Relaxed structures: RbAuCdS2

One point defect at a time was put into RbAuCdS2: S vacancy; Au-on-Cd antisite. The perfect cell has 40 atoms. Its lattice was held, and the atoms relaxed.

RbAuCdS2 (Pcca), relaxed in HSE06:
{"group": "Pcca", "cell": {"a": 13.932, "b": 5.789, "c": 7.098}, "sites": [["Au", "4e", 0.25, 0.5, 0.3673], ["Cd", "4d", 0.25, 0, 0.1136], ["Rb", "4c", 0, 0.2853, 0.25], ["S", "8f", 0.1407, 0.1992, 0.8655]]}

RbAuCdS2 (Pcca), relaxed in PBEsol:
{"group": "Pcca", "cell": {"a": 13.717, "b": 5.597, "c": 6.961}, "sites": [["Au", "4e", 0.25, 0.5, 0.3594], ["Cd", "4d", 0.25, 0, 0.1045], ["Rb", "4c", 0, 0.2876, 0.25], ["S", "8f", 0.1359, 0.1988, 0.8562]]}

RbAuCdS2 (Pcca), relaxed in r2SCAN+D3(BJ):
{"group": "Pcca", "cell": {"a": 13.772, "b": 5.622, "c": 6.901}, "sites": [["Au", "4e", 0.25, 0.5, 0.3498], ["Cd", "4d", 0.25, 0, 0.0945], ["Rb", "4c", 0, 0.2879, 0.25], ["S", "8f", 0.1347, 0.201, 0.846]]}

A neutral S vacancy in RbAuCdS2 (Pcca), 40-atom cell, relaxed in HSE06:
39
Lattice="0 5.7887 7.0976 0 -5.7887 7.0976 13.9322 0 0" pbc="T T T"
Cd 3.429 -0.028 0.866
S 4.966 1.209 2.594
Cd 10.515 -0.001 2.74
S 1.995 -1.042 2.835
Au 10.45 -2.875 4.475
S 8.963 -1.109 4.493
S 12.063 1.146 4.522
Au 10.515 2.87 4.502
Cd 3.495 0.211 4.566
Rb 6.962 1.643 5.324
Rb 6.911 -4.215 5.373
Rb 13.912 -1.813 5.384
S 1.895 -4.695 6.147
S 5.048 -1.308 6.134
Au 3.466 -2.99 6.16
Au 3.503 2.426 6.185
S 4.759 4.515 6.157
Cd 10.474 0.024 6.291
Cd 3.537 0.176 7.719
Au 10.484 -2.882 8.041
S 8.942 1.181 8.048
Au 10.478 2.91 8.026
S 12.027 4.632 8.025
S 8.981 -4.638 8.057
S 11.993 -1.128 8.059
Rb 0.022 -4.156 8.868
Rb 6.925 -1.647 8.878
Rb 0.041 1.742 8.879
Rb 6.894 4.159 8.9
S 1.987 -1.036 9.483
Au 3.459 -2.823 9.619
S 4.987 1.207 9.706
Cd 10.434 0.003 9.827
Au 3.472 2.96 9.817
Cd 3.457 -0.021 11.41
S 8.967 -1.196 11.6
S 11.963 1.166 11.577
Rb 13.917 -1.512 12.258
Cd 10.464 -0.007 13.383

A neutral S vacancy in RbAuCdS2 (Pcca), 40-atom cell, relaxed in PBEsol:
39
Lattice="0 5.5973 6.9612 0 -5.5973 6.9612 13.7165 0 0" pbc="T T T"
Cd 3.374 0.016 0.787
S 4.959 1.169 2.503
S 1.909 -0.989 2.715
Cd 10.352 -0.027 2.752
Cd 3.414 0.223 4.421
Au 10.298 -2.788 4.462
S 8.76 -1.081 4.484
S 11.946 1.087 4.492
Au 10.35 2.751 4.476
Rb 0.036 4.026 5.091
Rb 6.838 -4.08 5.216
Rb 6.832 1.593 5.248
Rb 0.002 -1.681 5.315
S 1.791 -4.542 5.944
S 5.032 -1.273 5.927
Au 3.416 -2.904 5.963
Au 3.449 2.405 6.02
S 4.749 4.42 5.966
Cd 10.298 0.042 6.242
Cd 3.442 0.148 7.482
Au 10.315 -2.783 7.949
Au 10.31 2.807 7.933
S 11.914 4.461 7.938
S 8.787 -4.501 7.963
S 11.854 -1.071 7.979
S 8.716 1.148 7.977
Rb 13.709 -3.995 8.661
Rb 6.828 -1.61 8.683
Rb 6.789 4.034 8.719
Rb 0.046 1.696 8.763
S 1.878 -1.016 9.212
Au 3.402 -2.736 9.375
S 4.959 1.155 9.404
Au 3.413 2.862 9.537
Cd 10.267 0.018 9.718
Cd 3.391 0.002 11.098
S 8.763 -1.178 11.441
S 11.851 1.113 11.443
Cd 10.31 -0.036 13.191

A neutral S vacancy in RbAuCdS2 (Pcca), 40-atom cell, relaxed in r2SCAN:
39
Lattice="0 5.6674 7.0273 0 -5.6674 7.0273 13.9131 0 0" pbc="T T T"
Cd 3.433 -0.013 0.781
S 5.011 1.186 2.502
S 1.943 -1.014 2.724
Cd 10.5 -0.017 2.785
Cd 3.462 0.222 4.438
Au 10.444 -2.819 4.51
S 8.904 -1.096 4.531
S 12.1 1.11 4.545
Au 10.502 2.793 4.524
Rb 0.025 4.089 5.13
Rb 6.926 -4.118 5.286
Rb 6.927 1.622 5.29
Rb 0.005 -1.72 5.358
S 1.852 -4.599 6
Au 3.463 -2.928 6.018
S 5.073 -1.27 5.985
S 4.816 4.441 6.017
Au 3.461 2.404 6.055
Cd 10.45 0.034 6.305
Cd 3.497 0.165 7.566
S 8.923 -4.548 8.048
Au 10.463 -2.821 8.033
Au 10.46 2.847 8.017
S 12.06 4.525 8.017
S 12.01 -1.097 8.059
S 8.87 1.163 8.053
Rb 0.002 -4.037 8.743
Rb 6.927 -1.626 8.772
Rb 0.047 1.723 8.822
Rb 6.894 4.072 8.803
S 1.924 -1.031 9.305
Au 3.454 -2.767 9.456
S 5.016 1.178 9.512
Au 3.465 2.901 9.632
Cd 10.418 0.013 9.813
Cd 3.453 -0.02 11.212
S 12.002 1.136 11.549
S 8.909 -1.189 11.558
Cd 10.455 -0.02 13.321

A neutral S vacancy in RbAuCdS2 (Pcca), 40-atom cell, relaxed in r2SCAN+D3(BJ):
39
Lattice="0 5.6221 6.9014 0 -5.6221 6.9014 13.7715 0 0" pbc="T T T"
Cd 3.401 -0.012 0.701
S 4.993 1.183 2.397
S 1.885 -1.011 2.611
Cd 10.395 -0.021 2.8
Cd 3.408 0.23 4.294
Au 10.345 -2.796 4.499
S 8.781 -1.095 4.521
S 12.024 1.105 4.526
Au 10.399 2.761 4.5
Rb 0.049 4.017 5.042
Rb 6.866 -4.094 5.17
Rb 6.85 1.607 5.202
Rb 0.037 -1.661 5.302
S 1.811 -4.561 5.813
Au 3.437 -2.906 5.838
S 5.055 -1.261 5.799
S 4.812 4.409 5.839
Au 3.408 2.418 5.888
Cd 10.341 0.047 6.262
Cd 3.44 0.156 7.35
Au 10.347 2.822 7.934
S 11.97 4.474 7.935
S 8.794 -4.507 7.969
Au 10.348 -2.796 7.953
S 11.91 -1.087 7.991
S 8.731 1.167 7.984
Rb 13.759 -4.01 8.556
Rb 6.86 -1.612 8.601
Rb 0.044 1.706 8.68
Rb 6.825 4.048 8.651
S 1.858 -1.041 9.052
Au 3.414 -2.749 9.222
S 4.99 1.169 9.255
Au 3.424 2.876 9.383
Cd 10.307 0.029 9.713
Cd 3.419 -0.031 10.929
S 8.783 -1.2 11.415
S 11.923 1.136 11.423
Cd 10.346 -0.026 13.147

A neutral Au-on-Cd antisite in RbAuCdS2 (Pcca), 40-atom cell, spin-polarized, relaxed in HSE06:
40
Lattice="0 5.7887 7.0976 0 -5.7887 7.0976 13.9322 0 0" pbc="T T T"
Rb 0.099 1.412 1.813
S 5.046 1.084 2.67
S 1.775 -1.307 2.766
Cd 10.432 -0.01 2.755
Cd 3.349 -0.09 4.304
Au 10.448 -2.911 4.517
S 8.923 -1.171 4.525
S 11.94 1.15 4.525
Au 10.406 2.882 4.512
Rb 6.976 -4.108 5.298
Rb 13.914 4.113 5.278
Rb 6.964 1.613 5.368
Rb 13.897 -1.679 5.459
Au 3.502 -2.827 6.015
S 2.14 -4.711 6.13
S 5.011 -1.081 6.095
S 1.988 1.261 6.119
Au 3.476 3.025 6.213
S 4.936 4.798 6.233
Cd 10.441 -0.017 6.324
Au 3.795 -5.199 7.8
Cd 3.491 0.066 7.848
S 8.897 -4.646 8.069
Au 10.434 -2.915 8.077
S 11.945 -1.165 8.107
S 8.894 1.13 8.079
Au 10.409 2.874 8.052
S 11.931 4.613 8.051
Rb 6.974 -1.652 8.83
Rb 13.901 1.712 8.884
Rb 6.893 4.131 8.914
S 2.002 -1.212 9.598
S 5.025 1.184 9.633
Au 3.504 -2.968 9.689
Au 3.397 2.851 9.737
Cd 10.421 -0.012 9.873
Cd 3.523 -0.042 11.329
S 8.875 -1.168 11.621
S 11.959 1.127 11.635
Cd 10.408 -0.017 13.405

A neutral Au-on-Cd antisite in RbAuCdS2 (Pcca), 40-atom cell, spin-polarized, relaxed in PBEsol:
40
Lattice="0 5.5973 6.9612 0 -5.5973 6.9612 13.7165 0 0" pbc="T T T"
Au 3.474 0.326 0.753
S 1.892 -1.007 2.444
S 4.99 1.022 2.533
Cd 10.274 -0.014 2.749
Cd 3.39 -0.04 4.264
Au 10.286 -2.795 4.474
S 8.713 -1.115 4.487
S 11.84 1.107 4.47
Au 10.271 2.79 4.459
Rb 6.841 -3.984 5.217
Rb 0.014 -1.564 5.224
Rb 13.701 3.946 5.195
Rb 6.814 1.598 5.275
Au 3.384 -2.871 5.931
S 1.911 -4.645 5.955
S 4.945 -1.176 5.992
S 1.903 1.189 5.993
Au 3.465 2.886 6.048
S 4.967 4.617 6.044
Cd 10.279 0.004 6.237
Cd 3.417 0 7.693
Au 10.291 -2.783 7.945
Au 10.268 2.778 7.945
S 8.726 -4.471 7.965
S 11.857 -1.096 7.967
S 8.701 1.094 7.976
S 11.835 4.461 7.959
Rb 0.002 -4.023 8.645
Rb 6.84 -1.619 8.72
Rb 0.019 1.627 8.726
Rb 6.822 3.997 8.702
S 1.867 -1.186 9.394
S 4.948 1.153 9.423
Au 3.389 2.855 9.435
Au 3.454 -2.854 9.504
Cd 10.287 0.001 9.725
Cd 3.461 -0.1 11.113
S 8.713 -1.115 11.452
S 11.855 1.118 11.458
Cd 10.28 -0.001 13.199

A neutral Au-on-Cd antisite in RbAuCdS2 (Pcca), 40-atom cell, spin-polarized, relaxed in r2SCAN:
40
Lattice="0 5.6674 7.0273 0 -5.6674 7.0273 13.9131 0 0" pbc="T T T"
S 1.776 -1.253 2.568
S 5.086 1.09 2.591
Cd 10.419 0 2.802
Cd 3.356 -0.113 4.174
Au 10.433 -2.843 4.538
Au 10.401 2.826 4.534
S 8.866 -1.138 4.557
S 11.982 1.132 4.556
Rb 6.947 -4.02 5.26
Rb 13.895 -1.648 5.346
Rb 6.938 1.646 5.341
Rb 13.909 4.031 5.262
Au 3.482 -2.764 5.875
S 2.076 -4.614 6.015
S 5.05 -1.069 5.962
S 1.931 1.197 5.97
Au 3.47 2.922 6.085
S 4.969 4.661 6.133
Cd 10.433 -0.014 6.331
Au 3.761 -5.086 7.691
Cd 3.477 0.045 7.705
Au 10.404 2.82 8.041
S 11.965 4.527 8.049
S 8.834 -4.55 8.058
Au 10.419 -2.86 8.054
S 11.986 -1.158 8.087
S 8.848 1.109 8.075
Rb 6.958 -1.641 8.743
Rb 0.069 -4.171 8.8
Rb 13.878 1.642 8.768
Rb 6.896 4.028 8.84
S 1.928 -1.182 9.446
S 5.053 1.13 9.483
Au 3.406 2.784 9.529
Au 3.49 -2.885 9.572
Cd 10.419 -0.019 9.841
Cd 3.518 -0.071 11.18
S 8.824 -1.143 11.574
S 11.993 1.112 11.585
Cd 10.399 -0.012 13.341

A neutral Au-on-Cd antisite in RbAuCdS2 (Pcca), 40-atom cell, spin-polarized, relaxed in r2SCAN+D3(BJ):
40
Lattice="0 5.6221 6.9014 0 -5.6221 6.9014 13.7715 0 0" pbc="T T T"
S 1.74 -1.239 2.415
S 5.08 1.116 2.511
Cd 10.312 0.007 2.812
Cd 3.324 -0.116 4.023
Au 10.33 -2.815 4.511
S 8.743 -1.129 4.543
S 11.903 1.135 4.535
Au 10.297 2.802 4.504
Rb 6.877 -3.997 5.157
Rb 13.764 -1.634 5.228
Rb 0.001 4.006 5.179
Rb 6.854 1.648 5.277
Au 3.436 -2.748 5.7
S 5.031 -1.082 5.784
S 1.878 1.183 5.791
S 2.013 -4.581 5.859
Au 3.434 2.89 5.931
S 4.952 4.613 5.991
Cd 10.331 -0.004 6.279
Au 3.719 -5.041 7.52
Cd 3.436 0.022 7.502
S 8.705 -4.511 7.968
Au 10.312 -2.844 7.955
S 11.902 -1.166 7.996
S 8.727 1.112 8.001
Au 10.298 2.803 7.956
S 11.879 4.489 7.966
Rb 0.054 -4.108 8.633
Rb 6.891 -1.631 8.572
Rb 13.733 1.612 8.59
Rb 6.827 4 8.706
S 1.859 -1.176 9.221
S 5.028 1.114 9.254
Au 3.376 2.76 9.275
Au 3.456 -2.843 9.383
Cd 10.319 -0.027 9.723
Cd 3.482 -0.083 10.934
S 8.696 -1.146 11.422
S 11.908 1.114 11.432
Cd 10.294 -0.015 13.156
